Orthorhombic RbNiVO4 from first principles

The starting structure is that of CsMgPO4 (Pnma), with P replaced by V, Mg replaced by Ni, and Cs replaced by Rb.

VASP relaxed the atoms and the lattice in PBE+U, with PBE PAW potentials (O, V_pv, Ni_pv, Rb_sv), a 520 eV cutoff, Gaussian smearing of 0.05 eV, U = 3.25 eV on V d, U = 6.2 eV on Ni d and 3×4×2 k-points along the computed cell's own vectors. r2SCAN was run once at that geometry, with no U, from the same starting spins. The spins are collinear and spin–orbit coupling is left out, so no moment has an orbital part. An atom's moment is the part within a sphere round it, so the atoms' moments needn't add up to the cell's. In a test, such moments on V to Ni lay typically 0.2 to 0.4 μB from measured ordered moments. In a test, a search of spin orders like the one below ended with antiparallel spins for three in four known antiferromagnets, and with parallel ones for seven in eight ferromagnets.

Computing times, on virtual CPUs of a shared Intel Xeon server
Method | k-points | Work | Runs | Total CPU time
PBE+U (VASP) | 3×4×2 | 1 cell of 28 atoms, relaxed | 22 | 49 h
r2SCAN (VASP) | 3×4×2 | 1 cell of 28 atoms, fixed geometry | 1 | 4.3 h
A total includes any relaxation, mostly from another method's geometry, and further runs for band edges, spin states, other properties or references, whose cells and meshes can differ.

A machine-learned potential finds that the relaxed structure, once disturbed, distorts and gains about 14 meV per atom or more. The PBE+U formation energy is against the pure elements, each relaxed by the same method but with no U on V or Ni. It includes the fitted corrections of Wang et al. (2021) that the Materials Project uses: −0.687 eV for each O, −1.700 eV for each V and −2.541 eV for each Ni. In a test on known compounds, such values lay typically 0.05 eV per atom from measured enthalpies, and over 0.18 in one case of ten. It doesn't show whether the crystal is stable against other compounds.

The crystal is orthorhombic (Pnma). Its 28-atom cell in extended XYZ format, in Å:
28
Lattice="9.0082 0 0 0 5.6389 0 0 0 10.4945" pbc="T T T"
O 4.856 1.41 0.97
O 4.153 4.229 9.525
O 0.351 1.41 4.277
O 8.657 4.229 6.217
O 1.933 5.635 0.176
O 7.075 2.816 10.319
O 6.437 2.823 5.072
O 2.571 0.004 5.423
O 7.075 0.004 10.319
O 1.933 2.823 0.176
O 2.571 2.816 5.423
O 6.437 5.635 5.072
O 6.09 4.229 7.491
O 2.918 1.41 3.003
O 1.586 4.229 8.25
O 7.422 1.41 2.244
V 6.553 1.41 0.73
V 2.049 1.41 4.517
V 2.455 4.229 9.764
V 6.959 4.229 5.977
Ni 2.922 1.41 1.071
Ni 6.086 4.229 9.424
Ni 1.582 4.229 6.318
Ni 7.426 1.41 4.177
Rb 0.184 1.41 8.716
Rb 8.824 4.229 1.778
Rb 4.688 1.41 7.025
Rb 4.32 4.229 3.469

Spin moments in μB, in the same order of atoms:
PBE+U: 0.01 −0.01 −0.01 0.01 0.02 −0.02 −0.02 0.02 −0.02 0.02 0.02 −0.02 −0.02 0.02 0.02 −0.02 −0.03 0.03 0.03 −0.03 1.77 −1.77 1.77 −1.77 0.00 0.00 0.00 0.00
r2SCAN: 0.03 −0.03 −0.03 0.03 0.06 −0.06 −0.06 0.06 −0.06 0.06 0.06 −0.06 −0.06 0.06 0.06 −0.06 −0.01 0.01 0.01 −0.01 1.62 −1.62 1.62 −1.62 0.00 0.00 0.00 0.00

Property | Method and value
Net spin moment of the 28-atom cell | PBE+U gives 0.00 μB, r2SCAN gives 0.00 μB
Formation energy | PBE+U gives −2.014 eV/atom
Volume | PBE+U gives 19.04 Å³ per atom

In PBE+U the state given has antiparallel spins that cancel, and a gap at the computed k-points. Its spins started with sizes of 1 μB on Ni. The crystal was first relaxed from a start with parallel spins, and two other patterns of signs were then tried at that geometry. The lower lay 2 meV per atom of Ni below the first state, so it was relaxed in its turn and is the one given. The first had parallel spins, with a net moment of 8.00 μB for this cell. So small a difference leaves the true order open. The relaxation kept the symmetry of the atoms and their starting spins. Any distortions of under 0.02 Å were then averaged out.